Relaxed structures: Pd3Se

In Pd3Se, one Se atom in 8 was replaced by N or Br. All runs used one cell of 32 atoms, in which the atoms and the lattice relaxed.

N substituting for Se in Pd3Se (Cmcm), 1 in 8, relaxed in r2SCAN:
{"group": "Fmm2", "cell": {"a": 11.689, "b": 15.432, "c": 11.48}, "sites": [["N", "4a", 0, 0, 0.6978], ["Pd", "8c", 0, 0.0924, 0.9649], ["Pd", "8c", 0, 0.1046, 0.4728], ["Pd", "8c", 0, 0.1257, 0.7285], ["Pd", "8c", 0, 0.1486, 0.2187], ["Pd", "8d", 0.1247, 0, 0.1483], ["Pd", "8d", 0.1374, 0, 0.608], ["Pd", "16e", 0.1225, 0.2493, 0.8747], ["Pd", "16e", 0.2402, 0.1007, 0.7896], ["Pd", "16e", 0.2422, 0.1489, 0.0372], ["Se", "4a", 0, 0, 0.3141], ["Se", "8b", 0.25, 0.25, 0.2066], ["Se", "8c", 0, 0.2465, 0.0459], ["Se", "8d", 0.1907, 0, 0.9476]]}

N substituting for Se in Pd3Se (Cmcm), 1 in 8, relaxed in PBEsol:
{"group": "Fmm2", "cell": {"a": 11.322, "b": 15.351, "c": 11.446}, "sites": [["N", "4a", 0, 0, 0.5425], ["Pd", "8c", 0, 0.0936, 0.2877], ["Pd", "8c", 0, 0.1041, 0.7783], ["Pd", "8c", 0, 0.1287, 0.525], ["Pd", "8c", 0, 0.1491, 0.0304], ["Pd", "8d", 0.1235, 0, 0.1062], ["Pd", "8d", 0.1373, 0, 0.6374], ["Pd", "16e", 0.1229, 0.2476, 0.3744], ["Pd", "16e", 0.245, 0.1483, 0.2131], ["Pd", "16e", 0.2471, 0.1013, 0.46], ["Se", "4a", 0, 0, 0.9363], ["Se", "8b", 0.25, 0.25, 0.0449], ["Se", "8c", 0, 0.2481, 0.2002], ["Se", "8d", 0.1909, 0, 0.3056]]}

N substituting for Se in Pd3Se (Cmcm), 1 in 8, relaxed in HSE06:
{"group": "Fmm2", "cell": {"a": 11.753, "b": 15.251, "c": 11.506}, "sites": [["N", "4a", 0, 0, 0.6899], ["Pd", "8c", 0, 0.0925, 0.9625], ["Pd", "8c", 0, 0.1024, 0.4693], ["Pd", "8c", 0, 0.1244, 0.7255], ["Pd", "8c", 0, 0.1506, 0.2147], ["Pd", "8d", 0.1242, 0, 0.1485], ["Pd", "8d", 0.1375, 0, 0.6069], ["Pd", "16e", 0.1229, 0.2498, 0.3752], ["Pd", "16e", 0.2384, 0.1497, 0.0416], ["Pd", "16e", 0.2386, 0.0995, 0.7938], ["Se", "4a", 0, 0, 0.3098], ["Se", "8b", 0.25, 0.25, 0.2095], ["Se", "8c", 0, 0.248, 0.042], ["Se", "8d", 0.188, 0, 0.95]]}

N substituting for Se in Pd3Se (Cmcm), 1 in 8, relaxed in HISS:
{"group": "Fmm2", "cell": {"a": 11.884, "b": 15.26, "c": 11.417}, "sites": [["N", "4a", 0, 0, 0.6846], ["Pd", "8c", 0, 0.0914, 0.9657], ["Pd", "8c", 0, 0.1052, 0.4681], ["Pd", "8c", 0, 0.1194, 0.7304], ["Pd", "8c", 0, 0.1506, 0.2134], ["Pd", "8d", 0.1232, 0, 0.1495], ["Pd", "8d", 0.1357, 0, 0.5991], ["Pd", "16e", 0.123, 0.2495, 0.3746], ["Pd", "16e", 0.234, 0.0993, 0.7931], ["Pd", "16e", 0.2366, 0.1509, 0.0435], ["Se", "4a", 0, 0, 0.3106], ["Se", "8b", 0.25, 0.25, 0.2102], ["Se", "8c", 0, 0.2455, 0.0394], ["Se", "8d", 0.1982, 0, 0.9541]]}

Br substituting for Se in Pd3Se (Cmcm), 1 in 8, relaxed in r2SCAN:
{"group": "Fmm2", "cell": {"a": 12.316, "b": 15.527, "c": 11.184}, "sites": [["Br", "4a", 0, 0, 0.7967], ["Pd", "8c", 0, 0.0988, 0.4634], ["Pd", "8c", 0, 0.1049, 0.9697], ["Pd", "8c", 0, 0.1522, 0.2168], ["Pd", "8c", 0, 0.1523, 0.7101], ["Pd", "8d", 0.1234, 0, 0.1232], ["Pd", "8d", 0.1275, 0, 0.6206], ["Pd", "16e", 0.1256, 0.2485, 0.8756], ["Pd", "16e", 0.2446, 0.0996, 0.2857], ["Pd", "16e", 0.2482, 0.1501, 0.5361], ["Se", "4a", 0, 0, 0.2893], ["Se", "8b", 0.25, 0.25, 0.2087], ["Se", "8c", 0, 0.2485, 0.5417], ["Se", "8d", 0.2488, 0, 0.9579]]}

Br substituting for Se in Pd3Se (Cmcm), 1 in 8, relaxed in PBEsol:
{"group": "Fmm2", "cell": {"a": 11.692, "b": 15.557, "c": 11.211}, "sites": [["Br", "4a", 0, 0, 0.8004], ["Pd", "8c", 0, 0.1005, 0.4628], ["Pd", "8c", 0, 0.1053, 0.9699], ["Pd", "8c", 0, 0.1503, 0.7101], ["Pd", "8c", 0, 0.151, 0.2162], ["Pd", "8d", 0.1239, 0, 0.1233], ["Pd", "8d", 0.1264, 0, 0.622], ["Pd", "16e", 0.1256, 0.248, 0.8754], ["Pd", "16e", 0.2447, 0.1009, 0.2858], ["Pd", "16e", 0.2476, 0.1488, 0.536], ["Se", "4a", 0, 0, 0.2928], ["Se", "8b", 0.25, 0.25, 0.2048], ["Se", "8c", 0, 0.2487, 0.545], ["Se", "8d", 0.2499, 0, 0.9547]]}

Br substituting for Se in Pd3Se (Cmcm), 1 in 8, relaxed in HSE06:
{"group": "Fmm2", "cell": {"a": 12.283, "b": 15.463, "c": 11.166}, "sites": [["Br", "4a", 0, 0, 0.7925], ["Pd", "8c", 0, 0.0993, 0.4592], ["Pd", "8c", 0, 0.1039, 0.964], ["Pd", "8c", 0, 0.1519, 0.2119], ["Pd", "8c", 0, 0.1525, 0.7055], ["Pd", "8d", 0.1233, 0, 0.1246], ["Pd", "8d", 0.1274, 0, 0.6203], ["Pd", "16e", 0.1255, 0.249, 0.8756], ["Pd", "16e", 0.2448, 0.0998, 0.2906], ["Pd", "16e", 0.2493, 0.1502, 0.5405], ["Se", "4a", 0, 0, 0.2886], ["Se", "8b", 0.25, 0.25, 0.2107], ["Se", "8c", 0, 0.2497, 0.5397], ["Se", "8d", 0.2485, 0, 0.9604]]}

Br substituting for Se in Pd3Se (Cmcm), 1 in 8, relaxed in HISS:
{"group": "Fmm2", "cell": {"a": 12.337, "b": 15.473, "c": 11.104}, "sites": [["Br", "4a", 0, 0, 0.7909], ["Pd", "8c", 0, 0.0995, 0.4579], ["Pd", "8c", 0, 0.1037, 0.9619], ["Pd", "8c", 0, 0.1517, 0.2101], ["Pd", "8c", 0, 0.1529, 0.704], ["Pd", "8d", 0.1234, 0, 0.1252], ["Pd", "8d", 0.1276, 0, 0.6197], ["Pd", "16e", 0.1255, 0.2494, 0.8756], ["Pd", "16e", 0.2453, 0.0999, 0.2923], ["Pd", "16e", 0.2499, 0.1503, 0.0421], ["Se", "4a", 0, 0, 0.2886], ["Se", "8b", 0.25, 0.25, 0.2113], ["Se", "8c", 0, 0.2497, 0.0389], ["Se", "8d", 0.2483, 0, 0.9611]]}
